Relaxed structures: Mg2Zn5O7

Biaxial strain was applied to Mg2Zn5O7 in the (10-10) plane. Positive strain is tensile. Indices refer to the conventional cell of the ordered crystal (R3m). On the cubic axes of the simpler crystal in which Mg and Zn aren't told apart, (10-10) is of the type {211}. The atoms and the rest of the lattice relaxed, so that the only stress is the imposed one.

Mg2Zn5O7 (R3m), relaxed in PBEsol (VASP):
{"group": "R3m", "cell": {"a": 3.228, "c": 55.199}, "sites": [["Mg", "3a", 0, 0, 0.1424], ["Mg", "3a", 0, 0, 0.8569], ["O", "3a", 0, 0, 0.0358], ["O", "3a", 0, 0, 0.1783], ["O", "3a", 0, 0, 0.3215], ["O", "3a", 0, 0, 0.4645], ["O", "3a", 0, 0, 0.6072], ["O", "3a", 0, 0, 0.7501], ["O", "3a", 0, 0, 0.8927], ["Zn", "3a", 0, 0, 0], ["Zn", "3a", 0, 0, 0.2858], ["Zn", "3a", 0, 0, 0.4288], ["Zn", "3a", 0, 0, 0.5715], ["Zn", "3a", 0, 0, 0.7143]]}

Mg2Zn5O7 (R3m), -0.5% biaxial strain in the (10-10) plane, relaxed in r2SCAN (VASP):
{"group": "Cm", "cell": {"a": 5.618, "b": 3.21, "c": 18.403, "beta": 95.44}, "sites": [["Mg", "2a", 0.1434, 0, 0.4278], ["Mg", "2a", 0.3578, 0.5, 0.5704], ["O", "2a", 0.0349, 0, 0.1077], ["O", "2a", 0.1074, 0.5, 0.8214], ["O", "2a", 0.1787, 0, 0.5352], ["O", "2a", 0.2499, 0.5, 0.2509], ["O", "2a", 0.3194, 0, 0.9644], ["O", "2a", 0.3925, 0.5, 0.6775], ["O", "2a", 0.4648, 0, 0.3944], ["Zn", "2a", 0.0721, 0.5, 0.7139], ["Zn", "2a", 0.2143, 0.5, 0.1432], ["Zn", "2a", 0.2868, 0, 0.8567], ["Zn", "2a", 0.4294, 0, 0.2867], ["Zn", "2a", 0.4985, 0.5, 0.9999]]}

Mg2Zn5O7 (R3m), -0.5% biaxial strain in the (10-10) plane, relaxed in PBEsol (VASP):
{"group": "Cm", "cell": {"a": 5.622, "b": 3.212, "c": 18.391, "beta": 95.47}, "sites": [["Mg", "2a", 0.1426, 0, 0.4271], ["Mg", "2a", 0.3574, 0.5, 0.5706], ["O", "2a", 0.0352, 0, 0.1077], ["O", "2a", 0.107, 0.5, 0.8219], ["O", "2a", 0.1782, 0, 0.5351], ["O", "2a", 0.2495, 0.5, 0.2505], ["O", "2a", 0.3209, 0, 0.9648], ["O", "2a", 0.3929, 0.5, 0.6782], ["O", "2a", 0.464, 0, 0.3938], ["Zn", "2a", 0.0002, 0, 0], ["Zn", "2a", 0.0725, 0.5, 0.7144], ["Zn", "2a", 0.2145, 0.5, 0.1428], ["Zn", "2a", 0.2863, 0, 0.8571], ["Zn", "2a", 0.429, 0, 0.2862]]}

Mg2Zn5O7 (R3m), +0.5% biaxial strain in the (10-10) plane, relaxed in r2SCAN (VASP):
{"group": "Cm", "cell": {"a": 5.557, "b": 3.242, "c": 18.61, "beta": 96.12}, "sites": [["Mg", "2a", 0.144, 0, 0.4293], ["Mg", "2a", 0.3585, 0.5, 0.572], ["O", "2a", 0.0358, 0.5, 0.6059], ["O", "2a", 0.1074, 0, 0.3228], ["O", "2a", 0.1768, 0.5, 0.036], ["O", "2a", 0.251, 0, 0.7495], ["O", "2a", 0.3219, 0.5, 0.465], ["O", "2a", 0.3915, 0, 0.1789], ["O", "2a", 0.4631, 0.5, 0.8928], ["Zn", "2a", 0.0732, 0.5, 0.7129], ["Zn", "2a", 0.2136, 0.5, 0.143], ["Zn", "2a", 0.2851, 0, 0.8565], ["Zn", "2a", 0.4292, 0, 0.2857], ["Zn", "2a", 0.4989, 0.5, 0.9999]]}

Mg2Zn5O7 (R3m), +0.5% biaxial strain in the (10-10) plane, relaxed in PBEsol (VASP):
{"group": "Cm", "cell": {"a": 5.561, "b": 3.244, "c": 18.597, "beta": 96.11}, "sites": [["Mg", "2a", 0.1434, 0, 0.4292], ["Mg", "2a", 0.3578, 0.5, 0.5726], ["O", "2a", 0.035, 0.5, 0.6066], ["O", "2a", 0.107, 0, 0.3221], ["O", "2a", 0.178, 0.5, 0.0356], ["O", "2a", 0.2496, 0, 0.7498], ["O", "2a", 0.3214, 0.5, 0.4652], ["O", "2a", 0.3924, 0, 0.1784], ["O", "2a", 0.4638, 0.5, 0.8927], ["Zn", "2a", 0.0002, 0, 0.9997], ["Zn", "2a", 0.0716, 0.5, 0.7134], ["Zn", "2a", 0.2147, 0.5, 0.1426], ["Zn", "2a", 0.2861, 0, 0.8568], ["Zn", "2a", 0.4288, 0, 0.2852]]}

Mg2Zn5O7 (R3m), +1% biaxial strain in the (10-10) plane, relaxed in r2SCAN (VASP):
{"group": "Cm", "cell": {"a": 5.528, "b": 3.258, "c": 18.713, "beta": 96.44}, "sites": [["Mg", "2a", 0.1441, 0, 0.4292], ["Mg", "2a", 0.358, 0.5, 0.5718], ["O", "2a", 0.0346, 0.5, 0.6061], ["O", "2a", 0.1081, 0, 0.3229], ["O", "2a", 0.1761, 0.5, 0.0362], ["O", "2a", 0.2497, 0, 0.7496], ["O", "2a", 0.3214, 0.5, 0.4651], ["O", "2a", 0.3932, 0, 0.1791], ["O", "2a", 0.4617, 0.5, 0.893], ["Zn", "2a", 0.0727, 0.5, 0.7127], ["Zn", "2a", 0.2164, 0.5, 0.1428], ["Zn", "2a", 0.2844, 0, 0.8563], ["Zn", "2a", 0.4306, 0, 0.2855], ["Zn", "2a", 0.4988, 0.5, 0.9998]]}

Mg2Zn5O7 (R3m), +1% biaxial strain in the (10-10) plane, relaxed in PBEsol (VASP):
{"group": "Cm", "cell": {"a": 5.531, "b": 3.26, "c": 18.701, "beta": 96.45}, "sites": [["Mg", "2a", 0.1439, 0, 0.4291], ["Mg", "2a", 0.358, 0.5, 0.5725], ["O", "2a", 0.0345, 0.5, 0.6068], ["O", "2a", 0.1069, 0, 0.3223], ["O", "2a", 0.1775, 0.5, 0.0357], ["O", "2a", 0.2491, 0, 0.75], ["O", "2a", 0.3212, 0.5, 0.4654], ["O", "2a", 0.3922, 0, 0.1786], ["O", "2a", 0.4634, 0.5, 0.8928], ["Zn", "2a", 0.0005, 0, 0.9995], ["Zn", "2a", 0.0719, 0.5, 0.7133], ["Zn", "2a", 0.2152, 0.5, 0.1424], ["Zn", "2a", 0.2864, 0, 0.8566], ["Zn", "2a", 0.4294, 0, 0.285]]}

Mg2Zn5O7 (R3m), +1% biaxial strain in the (10-10) plane, other dimensions held, relaxed in r2SCAN (VASP):
{"group": "Cm", "cell": {"a": 5.588, "b": 3.258, "c": 18.69, "beta": 95.72}, "sites": [["Mg", "2a", 0.1414, 0, 0.428], ["Mg", "2a", 0.3555, 0.5, 0.5708], ["O", "2a", 0.0375, 0, 0.1071], ["O", "2a", 0.1081, 0.5, 0.8212], ["O", "2a", 0.1781, 0, 0.535], ["O", "2a", 0.2502, 0.5, 0.2505], ["O", "2a", 0.3231, 0, 0.964], ["O", "2a", 0.3929, 0.5, 0.6774], ["O", "2a", 0.4647, 0, 0.394], ["Zn", "2a", 0.0004, 0, 0], ["Zn", "2a", 0.0705, 0.5, 0.7145], ["Zn", "2a", 0.2149, 0.5, 0.1434], ["Zn", "2a", 0.2852, 0, 0.8571], ["Zn", "2a", 0.4274, 0, 0.287]]}

Mg2Zn5O7 (R3m), +1% biaxial strain in the (10-10) plane, other dimensions held, relaxed in PBEsol (VASP):
{"group": "Cm", "cell": {"a": 5.591, "b": 3.26, "c": 18.677, "beta": 95.73}, "sites": [["Mg", "2a", 0.1418, 0, 0.4273], ["Mg", "2a", 0.3559, 0.5, 0.5708], ["O", "2a", 0.0366, 0, 0.1073], ["O", "2a", 0.108, 0.5, 0.8217], ["O", "2a", 0.1784, 0, 0.5348], ["O", "2a", 0.2509, 0.5, 0.2501], ["O", "2a", 0.3226, 0, 0.9645], ["O", "2a", 0.3933, 0.5, 0.678], ["O", "2a", 0.4651, 0, 0.3932], ["Zn", "2a", 0.0708, 0.5, 0.7149], ["Zn", "2a", 0.2137, 0.5, 0.1431], ["Zn", "2a", 0.2851, 0, 0.8575], ["Zn", "2a", 0.4282, 0, 0.2864], ["Zn", "2a", 0.4997, 0.5, 0.0003]]}
